Relaxed structures: ZnS

In ZnS, every Zn atom was replaced by Mg or Cd. Each began in the structure of ZnS, and the atoms and the lattice relaxed within its symmetry.

ZnS (R3m), relaxed in AM05 (VASP):
{"group": "R3m", "cell": {"a": 3.796, "c": 27.969}, "sites": [["S", "3a", 0, 0, 0.0833], ["S", "3a", 0, 0, 0.3055], ["S", "3a", 0, 0, 0.5279], ["Zn", "3a", 0, 0, 0], ["Zn", "3a", 0, 0, 0.2223], ["Zn", "3a", 0, 0, 0.4446]]}

ZnS (R3m), relaxed in SG4 (VASP):
{"group": "R3m", "cell": {"a": 3.785, "c": 27.883}, "sites": [["S", "3a", 0, 0, 0.0833], ["S", "3a", 0, 0, 0.3055], ["S", "3a", 0, 0, 0.5279], ["Zn", "3a", 0, 0, 0], ["Zn", "3a", 0, 0, 0.2223], ["Zn", "3a", 0, 0, 0.4446]]}

MgS (R3m), relaxed in SG4 (VASP):
{"group": "R3m", "cell": {"a": 4.007, "c": 28.99}, "sites": [["Mg", "3a", 0, 0, 0.2214], ["Mg", "3a", 0, 0, 0.444], ["Mg", "3a", 0, 0, 0.9998], ["S", "3a", 0, 0, 0.0841], ["S", "3a", 0, 0, 0.306], ["S", "3a", 0, 0, 0.5282]]}

MgS (R3m), relaxed in r2SCAN+D4 (our DFT code):
{"group": "R3m", "cell": {"a": 4.006, "c": 29.092}, "sites": [["Mg", "3a", 0, 0, 0.0001], ["Mg", "3a", 0, 0, 0.5559], ["Mg", "3a", 0, 0, 0.7784], ["S", "3a", 0, 0, 0.4719], ["S", "3a", 0, 0, 0.6941], ["S", "3a", 0, 0, 0.9161]]}

MgS (R3m), relaxed in LDA (CP2K):
{"group": "R3m", "cell": {"a": 4.0, "c": 29.131}, "sites": [["Mg", "3a", 0, 0, 0.2218], ["Mg", "3a", 0, 0, 0.4443], ["Mg", "3a", 0, 0, 0.9998], ["S", "3a", 0, 0, 0.0838], ["S", "3a", 0, 0, 0.3057], ["S", "3a", 0, 0, 0.5281]]}

CdS (R3m), relaxed in AM05 (VASP):
{"group": "R3m", "cell": {"a": 4.141, "c": 30.363}, "sites": [["Cd", "3a", 0, 0, 0], ["Cd", "3a", 0, 0, 0.5556], ["Cd", "3a", 0, 0, 0.7779], ["S", "3a", 0, 0, 0.4721], ["S", "3a", 0, 0, 0.6944], ["S", "3a", 0, 0, 0.9165]]}

CdS (R3m), relaxed in SG4 (VASP):
{"group": "R3m", "cell": {"a": 4.13, "c": 30.239}, "sites": [["Cd", "3a", 0, 0, 0.222], ["Cd", "3a", 0, 0, 0.4443], ["Cd", "3a", 0, 0, 0.9999], ["S", "3a", 0, 0, 0.0836], ["S", "3a", 0, 0, 0.3057], ["S", "3a", 0, 0, 0.528]]}

CdS (R3m), relaxed in r2SCAN+D4 (our DFT code):
{"group": "R3m", "cell": {"a": 4.145, "c": 30.366}, "sites": [["Cd", "3a", 0, 0, 0.222], ["Cd", "3a", 0, 0, 0.4444], ["Cd", "3a", 0, 0, 0.9999], ["S", "3a", 0, 0, 0.0835], ["S", "3a", 0, 0, 0.3057], ["S", "3a", 0, 0, 0.528]]}
